Relaxed structures: Y5ScCu4

Films of Y5ScCu4 with (110) faces were cut to different thicknesses. Each has the bulk's composition, and bare surfaces. Indices refer to the conventional cell of the ordered crystal (P4/mmm). The in-plane lattice was held at the bulk's, and all atoms relaxed.

The (110) surface of Y5ScCu4 (P4/mmm), 4.8 Å film, relaxed in r2SCAN:
20
Lattice="18.7048 0 0 0 4.9025 0 0 0 15.4199" pbc="T T F"
Y 0 2.451 6.435
Y 3.545 2.451 6.442
Y 7.019 2.451 6.442
Y 11.686 2.451 6.442
Y 15.16 2.451 6.442
Sc 9.352 0 6.831
Cu 1.77 0 6.905
Cu 5.275 0 6.854
Cu 13.43 0 6.854
Cu 16.935 0 6.905
Cu 1.77 2.451 8.515
Cu 16.935 2.451 8.515
Cu 5.275 2.451 8.566
Sc 9.352 2.451 8.589
Cu 13.43 2.451 8.566
Y 0 0 8.985
Y 3.545 0 8.978
Y 7.019 0 8.978
Y 11.686 0 8.978
Y 15.16 0 8.978

The (110) surface of Y5ScCu4 (P4/mmm), 4.8 Å film, relaxed in PBEsol:
20
Lattice="18.4082 0 0 0 4.8402 0 0 0 15.4199" pbc="T T F"
Y 0 2.42 6.441
Y 3.51 2.42 6.437
Y 6.942 2.42 6.437
Y 11.466 2.42 6.437
Y 14.898 2.42 6.437
Sc 9.204 0 6.836
Cu 1.759 0 6.921
Cu 5.218 0 6.873
Cu 13.19 0 6.873
Cu 16.649 0 6.921
Cu 1.759 2.42 8.499
Cu 5.218 2.42 8.547
Cu 13.19 2.42 8.547
Cu 16.649 2.42 8.499
Sc 9.204 2.42 8.583
Y 0 0 8.979
Y 3.51 0 8.982
Y 6.942 0 8.983
Y 11.466 0 8.983
Y 14.898 0 8.982

The (110) surface of Y5ScCu4 (P4/mmm), 7.3 Å film, relaxed in r2SCAN:
30
Lattice="18.7048 0 0 0 4.9025 0 0 0 17.8399" pbc="T T F"
Y 3.45 2.451 6.44
Y 15.255 2.451 6.44
Y 0 2.451 6.475
Y 6.864 2.451 6.529
Y 11.841 2.451 6.529
Cu 1.723 0 6.696
Cu 5.222 0 6.68
Cu 13.483 0 6.68
Cu 16.982 0 6.696
Sc 9.352 0 6.787
Y 0 0 8.92
Y 3.491 0 8.92
Y 6.962 0 8.92
Y 11.742 0 8.92
Y 15.214 0 8.92
Cu 1.763 2.451 8.92
Cu 5.09 2.451 8.92
Sc 9.352 2.451 8.92
Cu 13.615 2.451 8.92
Cu 16.942 2.451 8.92
Cu 1.723 0 11.144
Sc 9.352 0 11.052
Cu 16.982 0 11.144
Cu 5.222 0 11.16
Cu 13.483 0 11.16
Y 6.864 2.451 11.311
Y 11.841 2.451 11.311
Y 0 2.451 11.365
Y 3.45 2.451 11.4
Y 15.255 2.451 11.4

The (110) surface of Y5ScCu4 (P4/mmm), 7.3 Å film, relaxed in PBEsol:
30
Lattice="18.4082 0 0 0 4.8402 0 0 0 17.8399" pbc="T T F"
Y 0 2.42 6.499
Y 3.415 2.42 6.458
Y 14.993 2.42 6.458
Y 6.78 2.42 6.556
Y 11.628 2.42 6.556
Cu 1.713 0 6.723
Cu 5.158 0 6.703
Cu 13.251 0 6.703
Cu 16.695 0 6.723
Sc 9.204 0 6.79
Y 0 0 8.92
Y 3.457 0 8.92
Y 6.905 0 8.92
Y 11.503 0 8.92
Y 14.951 0 8.92
Cu 1.739 2.42 8.92
Cu 5.055 2.42 8.92
Sc 9.204 2.42 8.92
Cu 13.353 2.42 8.92
Cu 16.669 2.42 8.92
Sc 9.204 0 11.05
Cu 1.713 0 11.116
Cu 5.158 0 11.137
Cu 13.251 0 11.137
Cu 16.695 0 11.116
Y 0 2.42 11.341
Y 6.78 2.42 11.283
Y 11.628 2.42 11.283
Y 3.415 2.42 11.382
Y 14.993 2.42 11.382

The (110) surface of Y5ScCu4 (P4/mmm), 9.7 Å film, relaxed in r2SCAN:
40
Lattice="18.7048 0 0 0 4.9025 0 0 0 20.2598" pbc="T T F"
Y 0 2.451 6.364
Y 3.47 2.451 6.363
Y 15.235 2.451 6.363
Y 6.931 2.451 6.519
Y 11.774 2.451 6.519
Cu 1.718 0 6.726
Cu 5.217 0 6.725
Cu 13.488 0 6.725
Cu 16.987 0 6.726
Sc 9.352 0 6.842
Cu 1.722 2.451 8.617
Cu 16.983 2.451 8.617
Cu 5.093 2.451 8.674
Cu 13.612 2.451 8.674
Y 3.446 0 8.932
Y 15.258 0 8.932
Sc 9.352 2.451 8.861
Y 0 0 8.956
Y 6.877 0 8.962
Y 11.827 0 8.962
Y 0 2.451 11.304
Y 3.446 2.451 11.328
Y 6.877 2.451 11.298
Y 11.827 2.451 11.298
Y 15.258 2.451 11.328
Sc 9.352 0 11.399
Cu 1.722 0 11.643
Cu 5.093 0 11.586
Cu 13.612 0 11.586
Cu 16.983 0 11.643
Sc 9.352 2.451 13.418
Cu 1.718 2.451 13.534
Cu 5.217 2.451 13.535
Cu 13.488 2.451 13.535
Cu 16.987 2.451 13.534
Y 6.931 0 13.741
Y 11.774 0 13.741
Y 0 0 13.896
Y 3.47 0 13.897
Y 15.235 0 13.897

The (110) surface of Y5ScCu4 (P4/mmm), 9.7 Å film, relaxed in PBEsol:
40
Lattice="18.4082 0 0 0 4.8402 0 0 0 20.2598" pbc="T T F"
Y 0 2.42 6.402
Y 3.438 2.42 6.401
Y 14.97 2.42 6.401
Y 6.849 2.42 6.545
Y 11.56 2.42 6.545
Cu 1.706 0 6.777
Cu 5.16 0 6.77
Sc 9.204 0 6.824
Cu 13.248 0 6.77
Cu 16.702 0 6.777
Cu 1.708 2.42 8.635
Cu 16.7 2.42 8.635
Cu 5.062 2.42 8.697
Cu 13.346 2.42 8.697
Sc 9.204 2.42 8.85
Y 0 0 8.98
Y 3.419 0 8.958
Y 6.836 0 8.978
Y 11.572 0 8.978
Y 14.99 0 8.958
Y 0 2.42 11.279
Y 3.419 2.42 11.302
Y 6.836 2.42 11.282
Y 11.572 2.42 11.282
Y 14.99 2.42 11.302
Sc 9.204 0 11.41
Cu 1.708 0 11.625
Cu 5.062 0 11.563
Cu 13.346 0 11.563
Cu 16.7 0 11.625
Sc 9.204 2.42 13.435
Cu 1.706 2.42 13.483
Cu 5.16 2.42 13.49
Cu 13.248 2.42 13.49
Cu 16.702 2.42 13.483
Y 6.849 0 13.715
Y 11.56 0 13.715
Y 0 0 13.858
Y 3.438 0 13.859
Y 14.97 0 13.859
